Relaxed structures: La2Ni3MnGe4

In La2Ni3MnGe4, one Ge atom in 16 (site 1 of 3) was replaced by Al, As or In. All runs used one cell of 40 atoms, in which the atoms and the lattice relaxed.

La2Ni3MnGe4 (P-4m2), spin-polarized, relaxed in r2SCAN+rVV10:
{"group": "P-4m2", "cell": {"a": 4.177, "c": 10.02}, "sites": [["Ge", "1c", 0.5, 0.5, 0.5], ["Ge", "1d", 0, 0, 0.5], ["Ge", "2g", 0, 0.5, 0.8617], ["La", "2g", 0, 0.5, 0.2575], ["Mn", "1a", 0, 0, 0], ["Ni", "1b", 0.5, 0.5, 0], ["Ni", "2g", 0, 0.5, 0.6176]]}

Al substituting for Ge (site 1 of 3) in La2Ni3MnGe4 (P-4m2), 1 in 16, spin-polarized, relaxed in r2SCAN:
{"group": "I-4m2", "cell": {"a": 8.367, "c": 20.219}, "sites": [["Al", "2c", 0, 0.5, 0.25], ["Ge", "2d", 0, 0.5, 0.75], ["Ge", "4e", 0, 0, 0.2504], ["Ge", "8h", 0.2442, 0.2558, 0.25], ["Ge", "8i", 0, 0.2508, 0.0687], ["Ge", "8i", 0, 0.252, 0.5696], ["La", "8i", 0, 0.2477, 0.3729], ["La", "8i", 0, 0.2501, 0.8704], ["Mn", "8g", 0.2498, 0.2498, 0.5], ["Ni", "2a", 0, 0, 0], ["Ni", "2b", 0, 0, 0.5], ["Ni", "4f", 0, 0.5, 0.5005], ["Ni", "8i", 0, 0.2484, 0.1888], ["Ni", "8i", 0, 0.2498, 0.6924]]}

Al substituting for Ge (site 1 of 3) in La2Ni3MnGe4 (P-4m2), 1 in 16, spin-polarized, relaxed in PBEsol:
{"group": "I-4m2", "cell": {"a": 8.245, "c": 19.95}, "sites": [["Al", "2c", 0, 0.5, 0.25], ["Ge", "2d", 0, 0.5, 0.75], ["Ge", "4e", 0, 0, 0.2504], ["Ge", "8h", 0.2449, 0.2551, 0.25], ["Ge", "8i", 0, 0.2506, 0.0662], ["Ge", "8i", 0, 0.2513, 0.5673], ["La", "8i", 0, 0.248, 0.3738], ["La", "8i", 0, 0.2501, 0.8715], ["Mn", "8g", 0.2497, 0.2497, 0.5], ["Ni", "2a", 0, 0, 0], ["Ni", "2b", 0, 0, 0.5], ["Ni", "4f", 0, 0.5, 0.5005], ["Ni", "8i", 0, 0.248, 0.1869], ["Ni", "8i", 0, 0.2499, 0.6902]]}

Al substituting for Ge (site 1 of 3) in La2Ni3MnGe4 (P-4m2), 1 in 16, spin-polarized, relaxed in r2SCAN+rVV10:
{"group": "I-4m2", "cell": {"a": 8.334, "c": 20.142}, "sites": [["Al", "2c", 0, 0.5, 0.25], ["Ge", "2d", 0, 0.5, 0.75], ["Ge", "4e", 0, 0, 0.2504], ["Ge", "8h", 0.2444, 0.2556, 0.25], ["Ge", "8i", 0, 0.2508, 0.0686], ["Ge", "8i", 0, 0.252, 0.5697], ["La", "8i", 0, 0.2478, 0.3729], ["La", "8i", 0, 0.25, 0.8705], ["Mn", "8g", 0.2497, 0.2497, 0.5], ["Ni", "2a", 0, 0, 0], ["Ni", "2b", 0, 0, 0.5], ["Ni", "4f", 0, 0.5, 0.5005], ["Ni", "8i", 0, 0.2483, 0.1886], ["Ni", "8i", 0, 0.2499, 0.6922]]}

As substituting for Ge (site 1 of 3) in La2Ni3MnGe4 (P-4m2), 1 in 16, spin-polarized, relaxed in r2SCAN:
{"group": "I-4m2", "cell": {"a": 8.403, "c": 20.043}, "sites": [["As", "2c", 0, 0.5, 0.25], ["Ge", "2d", 0, 0.5, 0.75], ["Ge", "4e", 0, 0, 0.2508], ["Ge", "8h", 0.2462, 0.2538, 0.75], ["Ge", "8i", 0, 0.2494, 0.5686], ["Ge", "8i", 0, 0.2499, 0.0697], ["La", "8i", 0, 0.2495, 0.8715], ["La", "8i", 0, 0.2506, 0.3705], ["Mn", "8g", 0.2493, 0.2493, 0], ["Ni", "2a", 0, 0, 0], ["Ni", "2b", 0, 0, 0.5], ["Ni", "4f", 0, 0.5, 0.0007], ["Ni", "8i", 0, 0.2502, 0.1933], ["Ni", "8i", 0, 0.2508, 0.6905]]}

As substituting for Ge (site 1 of 3) in La2Ni3MnGe4 (P-4m2), 1 in 16, spin-polarized, relaxed in PBEsol:
{"group": "I-4m2", "cell": {"a": 8.29, "c": 19.747}, "sites": [["As", "2c", 0, 0.5, 0.25], ["Ge", "2d", 0, 0.5, 0.75], ["Ge", "4e", 0, 0, 0.2508], ["Ge", "8h", 0.2466, 0.2534, 0.75], ["Ge", "8i", 0, 0.2496, 0.5663], ["Ge", "8i", 0, 0.2498, 0.0673], ["La", "8i", 0, 0.2496, 0.8726], ["La", "8i", 0, 0.2506, 0.3717], ["Mn", "8g", 0.2494, 0.2494, 0], ["Ni", "2a", 0, 0, 0], ["Ni", "2b", 0, 0, 0.5], ["Ni", "4f", 0, 0.5, 0.0006], ["Ni", "8i", 0, 0.2505, 0.1913], ["Ni", "8i", 0, 0.2507, 0.6887]]}

As substituting for Ge (site 1 of 3) in La2Ni3MnGe4 (P-4m2), 1 in 16, spin-polarized, relaxed in r2SCAN+rVV10:
{"group": "I-4m2", "cell": {"a": 8.37, "c": 19.965}, "sites": [["As", "2c", 0, 0.5, 0.25], ["Ge", "2d", 0, 0.5, 0.75], ["Ge", "4e", 0, 0, 0.2508], ["Ge", "8h", 0.2463, 0.2537, 0.75], ["Ge", "8i", 0, 0.2494, 0.5686], ["Ge", "8i", 0, 0.2499, 0.0697], ["La", "8i", 0, 0.2496, 0.8716], ["La", "8i", 0, 0.2506, 0.3706], ["Mn", "8g", 0.2493, 0.2493, 0], ["Ni", "2a", 0, 0, 0], ["Ni", "2b", 0, 0, 0.5], ["Ni", "4f", 0, 0.5, 0.0007], ["Ni", "8i", 0, 0.2502, 0.1931], ["Ni", "8i", 0, 0.2508, 0.6903]]}

In substituting for Ge (site 1 of 3) in La2Ni3MnGe4 (P-4m2), 1 in 16, spin-polarized, relaxed in r2SCAN:
{"group": "I-4m2", "cell": {"a": 8.416, "c": 20.2}, "sites": [["Ge", "2d", 0, 0.5, 0.75], ["Ge", "4e", 0, 0, 0.2521], ["Ge", "8h", 0.2484, 0.2516, 0.25], ["Ge", "8i", 0, 0.2508, 0.0688], ["Ge", "8i", 0, 0.2524, 0.5685], ["In", "2c", 0, 0.5, 0.25], ["La", "8i", 0, 0.2451, 0.3745], ["La", "8i", 0, 0.2504, 0.8713], ["Mn", "8g", 0.2489, 0.2489, 0], ["Ni", "2a", 0, 0, 0], ["Ni", "2b", 0, 0, 0.5], ["Ni", "4f", 0, 0.5, 0.0003], ["Ni", "8i", 0, 0.237, 0.188], ["Ni", "8i", 0, 0.2508, 0.6914]]}

In substituting for Ge (site 1 of 3) in La2Ni3MnGe4 (P-4m2), 1 in 16, spin-polarized, relaxed in PBEsol:
{"group": "I-4m2", "cell": {"a": 8.292, "c": 19.95}, "sites": [["Ge", "2d", 0, 0.5, 0.75], ["Ge", "4e", 0, 0, 0.2523], ["Ge", "8h", 0.2488, 0.2512, 0.25], ["Ge", "8i", 0, 0.2506, 0.0661], ["Ge", "8i", 0, 0.2517, 0.5665], ["In", "2c", 0, 0.5, 0.25], ["La", "8i", 0, 0.2459, 0.3752], ["La", "8i", 0, 0.2504, 0.8723], ["Mn", "8g", 0.2496, 0.2496, 0], ["Ni", "2a", 0, 0, 0], ["Ni", "2b", 0, 0, 0.5], ["Ni", "4f", 0, 0.5, 0], ["Ni", "8i", 0, 0.2366, 0.1859], ["Ni", "8i", 0, 0.2508, 0.6892]]}

In substituting for Ge (site 1 of 3) in La2Ni3MnGe4 (P-4m2), 1 in 16, spin-polarized, relaxed in r2SCAN+rVV10:
{"group": "I-4m2", "cell": {"a": 8.381, "c": 20.122}, "sites": [["Ge", "2d", 0, 0.5, 0.75], ["Ge", "4e", 0, 0, 0.2522], ["Ge", "8h", 0.2484, 0.2516, 0.25], ["Ge", "8i", 0, 0.2508, 0.0687], ["Ge", "8i", 0, 0.2524, 0.5686], ["In", "2c", 0, 0.5, 0.25], ["La", "8i", 0, 0.2453, 0.3744], ["La", "8i", 0, 0.2503, 0.8714], ["Mn", "8g", 0.249, 0.249, 0], ["Ni", "2a", 0, 0, 0], ["Ni", "2b", 0, 0, 0.5], ["Ni", "4f", 0, 0.5, 0.0002], ["Ni", "8i", 0, 0.2371, 0.1879], ["Ni", "8i", 0, 0.2508, 0.6912]]}
